Computed properties of Ca2Ir2S5O (Amm2)

Ca2Ir2S5O was modelled from CaIrO3 (Cmcm) by replacing 83.3% of the O by S in an ordered pattern.

We optimised the atoms and lattice with plane-wave PBE in VASP, keeping the symmetry. For comparison we relaxed it with the machine-learned potential SevenNet-l3i5.

Computing times, on virtual CPUs of a shared server
Method | k-points | Work | Runs | Total CPU time
PBE (VASP) | 11×11×5 | 5 cells of 10 atoms, relaxed | 50 | 21 h
SevenNet-l3i5 | n/a | 5 cells of 10 atoms, relaxed, some with phonons and elastic constants | 265 | 10 min
This crystal was computed as one of a series. A total includes any relaxation, mostly from another method's geometry, and further runs for band edges, spin states, other properties or references, whose cells and meshes can differ.

Spin-orbit coupling is left out of the properties listed below, though the crystal holds Ir. The formation energy's elemental references include the S8 molecule.

Band gap (eV): PBE gives 0.28
Formation energy (eV/atom): PBE gives −1.017, SevenNet-l3i5 gives −0.890
Volume per atom (Å³): PBE gives 18.01, SevenNet-l3i5 gives 18.37
Bulk modulus (GPa): SevenNet-l3i5 gives 68

At 0 K, SevenNet-l3i5 finds no imaginary vibration in a supercell of 80 atoms.

The crystal is orthorhombic, Amm2 (No. 38), with a = 8.239 Å, b = 3.682 Å, c = 11.874 Å. Its sites are S 4c (0.149, 0, 0.8952), 4c (0.301, 0, 0.1242), 2b (1/2, 0, 0.4138); O 2a (0, 0, 0.5918); Ca 2b (1/2, 0, 0.7393), 2a (0, 0, 0.2059); Ir 4c (0.230, 0, 0.5052). Ir has 1 O at 2.16 and 5 S at 2.35 to 2.47 Å.